CsRb3Li2In2Cl12 (R3m)

CsRb3Li2In2Cl12 was modelled from Cs2LiInCl6 (R-3m) by replacing 75% of the Cs by Rb in an ordered pattern.

How was it computed?
The geometry is from r2SCAN (VASP, 520 eV cutoff) under symmetry constraints. Single-point runs followed with the hybrid HSE06@PBE (GPAW). Values from PBEsol (VASP) follow a separate relaxation.

Computing times, on virtual CPUs of a shared Intel Xeon server
Method | k-points | One run
r2SCAN (VASP) | 4×4×4 | not given
r2SCAN (GPAW) | 4×4×4 | 21 min on 8 CPUs
PBEsol (VASP) | 4×4×4 | not given
HSE06@PBE (GPAW) | 2×2×2 | 5 min on 6 CPUs
One run is the wall time to compute the 20-atom cell from scratch, at fixed geometry with those k-points, plus any analysis of its bands, orbitals and charges, which differs between methods.

Where are the atoms?
data_CsRb3Li2In2Cl12
_symmetry_space_group_name_H-M 'R3m'
_symmetry_Int_Tables_number 160
_cell_length_a 7.213
_cell_length_b 7.213
_cell_length_c 36.016
_cell_angle_alpha 90
_cell_angle_beta 90
_cell_angle_gamma 120
loop_
_atom_site_label
_atom_site_fract_x
_atom_site_fract_y
_atom_site_fract_z
Li1 0 0 0.4128
Li2 0 0 0.5878
Cl1 0.1656 0.3312 0.0398
Cl2 0.5022 0.0043 0.2927
Cl3 0.0104 0.5052 0.1249
Cl4 0.1721 0.3443 0.2092
In1 0 0 0.9998
In2 0 0 0.5004
Rb1 0 0 0.8747
Rb2 0 0 0.7081
Cs1 0 0 0.1258
Rb3 0 0 0.291

What is known of its stability?
At 0 K, the machine-learned potential SevenNet-0 finds a vibration that is very soft or unstable.

What does the calculation predict?
Band gap (eV): r2SCAN gives 4.00, HSE06@PBE gives 4.75, PBEsol gives 3.33
Formation energy (eV/atom): r2SCAN gives −1.924, PBEsol gives −1.693
Volume per atom (Å³): r2SCAN gives 27.05, PBEsol gives 26.48
Harmonic-mean electron mass (m_e): r2SCAN gives 0.794, PBEsol gives 0.676

In r2SCAN the gap is direct; the valence edge is mainly Cl p; the conduction edge is mainly In s and Cl p. Local-orbital vdW-DF in the program SIESTA disagrees on the volume per atom, giving 29.48 Å³.